Computed properties of Cs2Rb2KCuP2 (R-3m)

This crystal was modelled from Cs2Rb2KCuSb2 (R-3m) by replacing Sb by P.

We optimised the atoms and lattice with plane-wave HSE06 in VASP, keeping the symmetry. For comparison we relaxed it with r2SCAN (VASP) and the machine-learned potential MACE-MPA-0.

Computing times, on virtual CPUs of a shared Intel Xeon server
Method | k-points | One run
HSE06 (VASP) | 3×3×3 | not given
r2SCAN (VASP) | 5×5×5 | not given
r2SCAN+D4 (VASP) | 5×5×5 | not given
TASK (GPAW) | 5×5×5 | 16 min on 2 CPUs
MACE-MPA-0 | n/a | under 1 s on 1 CPU
One run is the wall time to compute the 8-atom cell from scratch, at fixed geometry with those k-points, plus any analysis of its bands, orbitals and charges, which differs between methods. Semilocal runs correct the energies, forces and stresses of HSE06 (VASP) for a coarse k-mesh, and a single run's time leaves them out.

A machine-learned potential finds that this structure, once disturbed, distorts and gains at least 6 meV per atom. The formation energy's elemental references include orthorhombic P. The HSE06 k-mesh is coarse, which can put its gap about 0.05 eV off.

Band gap (eV): HSE06 gives 1.40, r2SCAN gives 1.15
Formation energy (eV/atom): HSE06 gives −0.229, r2SCAN gives −0.329, MACE-MPA-0 gives −0.186
Volume per atom (Å³): HSE06 gives 34.46, r2SCAN gives 33.99, MACE-MPA-0 gives 34.85
Bulk modulus (GPa): MACE-MPA-0 gives 15

In HSE06 the gap is indirect. TASK in the program GPAW disagrees on the band gap, giving 2.29 eV. Local-orbital LDA in the program SIESTA disagrees on the band gap, giving 0.44 eV.

At 0 K, MACE-MPA-0 finds a vibration that is very soft or unstable.

The crystal is trigonal (R-3m). Its primitive cell in JSON:
{"lattice_angstrom": [[0.0, 2.9961, -5.1894], [0.0, -5.9923, 0.0], [-8.8641, 0.0, 3.4596]], "species": ["K", "Cu", "Rb", "Rb", "P", "P", "Cs", "Cs"], "fractional": [[0.0, 0.0, 0.0], [0.0, 0.5, 0.5], [0.5714, 0.2857, 0.857], [0.4286, 0.7143, 0.143], [0.8297, 0.4148, 0.2445], [0.1703, 0.5852, 0.7555], [0.2748, 0.1374, 0.4122], [0.7252, 0.8626, 0.5878]]}